Monoclinic In4Ga2P3SbAs2 from first principles

In4Ga2P3SbAs2 was derived from In4Ga2P3Sb3 (Cm; itself made from InSb by substitution) by replacing 66.7% of the Sb by As in an ordered pattern.

Method
The geometry is from PBEsol (Quantum ESPRESSO, 90 Ry cutoff) under symmetry constraints. Single-point runs followed with the hybrid HSE06 (VASP). Values from the machine-learned potential MACE-MPA-0 follow a separate relaxation.

Computing times, on virtual CPUs of a shared server
Method | k-points | One run
PBEsol (Quantum ESPRESSO) | 6×6×2 | 7.5 min on 16 CPUs
r2SCAN (VASP) | 6×6×2 | not given
HSE06 (VASP) | 3×3×1 | not given
MACE-MPA-0 | n/a | under 1 s on 1 CPU
One run is the wall time to compute the 12-atom cell from scratch, at fixed geometry with those k-points, plus any analysis of its bands, orbitals and charges, which differs between methods.

The formation energy's elemental references include orthorhombic P.

Structure
Monoclinic, Cm (No. 8), with a = 13.777 Å, b = 4.172 Å, c = 11.881 Å, β = 115.0°
P 2a (0.8313, 0, 0.3144), 2a (0.8384, 0, 0.7823), 2a (0.1582, 0, 0.4481)
Ga 2a (0.0008, 0, 0.4882), 2a (0.6703, 0, 0.3455)
In 2a (0.9883, 0, 0.0036), 2a (0.3309, 0, 0.6543), 2a (0.3385, 0, 0.1953), 2a (0.6675, 0, 0.8108)
As 2a (0.4986, 0, 0.6000), 2a (0.5068, 0, 0.1462)
Sb 2a (0.1703, 0, 0.9613)

Properties
Property | Method and value
Band gap (eV) | PBEsol gives 0.00, HSE06 gives 0.64
Formation energy (eV/atom) | PBEsol gives −0.185, MACE-MPA-0 gives −0.231
Volume per atom (Å³) | PBEsol gives 25.78, MACE-MPA-0 gives 26.95
Bulk modulus (GPa) | MACE-MPA-0 gives 57

It has no band gap in PBEsol.

Stability
At 0 K, MACE-MPA-0 finds no imaginary vibration in a supercell of 48 atoms. Its PBEsol energy of mixing from In4Ga2P3Sb3 and In4Ga2P3As3 in the Cm structure is +10 meV/atom.